Relaxed structures: HfZrInAl

In HfZrInAl, one Al atom in 8 was replaced by Fe or Ge. All runs used one cell of 32 atoms, in which the atoms and the lattice relaxed.

Fe substituting for Al in HfZrInAl (P4mm), 1 in 8, spin-polarized, relaxed in r2SCAN:
{"group": "I4mm", "cell": {"a": 8.633, "c": 17.283}, "sites": [["Al", "2a", 0, 0, 0.6131], ["Al", "4b", 0, 0.5, 0.1129], ["Al", "8c", 0.2468, 0.2468, 0.113], ["Fe", "2a", 0, 0, 0.1107], ["Hf", "8d", 0, 0.2482, 0.0006], ["Hf", "8d", 0, 0.2489, 0.4997], ["In", "2a", 0, 0, 0.3647], ["In", "2a", 0, 0, 0.8657], ["In", "4b", 0, 0.5, 0.3654], ["In", "8c", 0.2499, 0.2499, 0.8654], ["Zr", "8d", 0, 0.2479, 0.2283], ["Zr", "8d", 0, 0.2495, 0.7291]]}

Fe substituting for Al in HfZrInAl (P4mm), 1 in 8, spin-polarized, relaxed in PBEsol:
{"group": "I4mm", "cell": {"a": 8.557, "c": 17.092}, "sites": [["Al", "2a", 0, 0, 0.6135], ["Al", "4b", 0, 0.5, 0.1132], ["Al", "8c", 0.247, 0.247, 0.1133], ["Fe", "2a", 0, 0, 0.1099], ["Hf", "8d", 0, 0.2463, 0.0008], ["Hf", "8d", 0, 0.2495, 0.4993], ["In", "2a", 0, 0, 0.3649], ["In", "2a", 0, 0, 0.8649], ["In", "4b", 0, 0.5, 0.3652], ["In", "8c", 0.2499, 0.2499, 0.8652], ["Zr", "8d", 0, 0.246, 0.228], ["Zr", "8d", 0, 0.2503, 0.7296]]}

Fe substituting for Al in HfZrInAl (P4mm), 1 in 8, spin-polarized, relaxed in r2SCAN+rVV10:
{"group": "I4mm", "cell": {"a": 8.607, "c": 17.215}, "sites": [["Al", "2a", 0, 0, 0.6131], ["Al", "4b", 0, 0.5, 0.1129], ["Al", "8c", 0.2468, 0.2468, 0.113], ["Fe", "2a", 0, 0, 0.1104], ["Hf", "8d", 0, 0.2481, 0.0003], ["Hf", "8d", 0, 0.2489, 0.4994], ["In", "2a", 0, 0, 0.3648], ["In", "2a", 0, 0, 0.8657], ["In", "4b", 0, 0.5, 0.3655], ["In", "8c", 0.2499, 0.2499, 0.8655], ["Zr", "8d", 0, 0.2478, 0.2286], ["Zr", "8d", 0, 0.2496, 0.7295]]}

Ge substituting for Al in HfZrInAl (P4mm), 1 in 8, relaxed in r2SCAN:
{"group": "I4mm", "cell": {"a": 8.649, "c": 17.291}, "sites": [["Al", "2a", 0, 0, 0.6128], ["Al", "4b", 0, 0.5, 0.1129], ["Al", "8c", 0.244, 0.244, 0.6129], ["Ge", "2a", 0, 0, 0.1129], ["Hf", "8d", 0, 0.2488, 0.0004], ["Hf", "8d", 0, 0.2511, 0.4981], ["In", "2a", 0, 0, 0.3648], ["In", "2a", 0, 0, 0.866], ["In", "4b", 0, 0.5, 0.3653], ["In", "8c", 0.25, 0.25, 0.3653], ["Zr", "8d", 0, 0.2486, 0.2283], ["Zr", "8d", 0, 0.2511, 0.7306]]}

Ge substituting for Al in HfZrInAl (P4mm), 1 in 8, relaxed in PBEsol:
{"group": "I4mm", "cell": {"a": 8.584, "c": 17.119}, "sites": [["Al", "2a", 0, 0, 0.613], ["Al", "4b", 0, 0.5, 0.1132], ["Al", "8c", 0.2445, 0.2445, 0.6131], ["Ge", "2a", 0, 0, 0.1132], ["Hf", "8d", 0, 0.2487, 0.0002], ["Hf", "8d", 0, 0.2512, 0.498], ["In", "2a", 0, 0, 0.3647], ["In", "2a", 0, 0, 0.8656], ["In", "4b", 0, 0.5, 0.365], ["In", "8c", 0.25, 0.25, 0.365], ["Zr", "8d", 0, 0.2484, 0.2285], ["Zr", "8d", 0, 0.2512, 0.7308]]}

Ge substituting for Al in HfZrInAl (P4mm), 1 in 8, relaxed in r2SCAN+rVV10:
{"group": "I4mm", "cell": {"a": 8.621, "c": 17.224}, "sites": [["Al", "2a", 0, 0, 0.6128], ["Al", "4b", 0, 0.5, 0.1129], ["Al", "8c", 0.2441, 0.2441, 0.6129], ["Ge", "2a", 0, 0, 0.1128], ["Hf", "8d", 0, 0.2488, 0.0001], ["Hf", "8d", 0, 0.2511, 0.4979], ["In", "2a", 0, 0, 0.3649], ["In", "2a", 0, 0, 0.866], ["In", "4b", 0, 0.5, 0.3653], ["In", "8c", 0.25, 0.25, 0.3653], ["Zr", "8d", 0, 0.2485, 0.2286], ["Zr", "8d", 0, 0.2511, 0.7309]]}
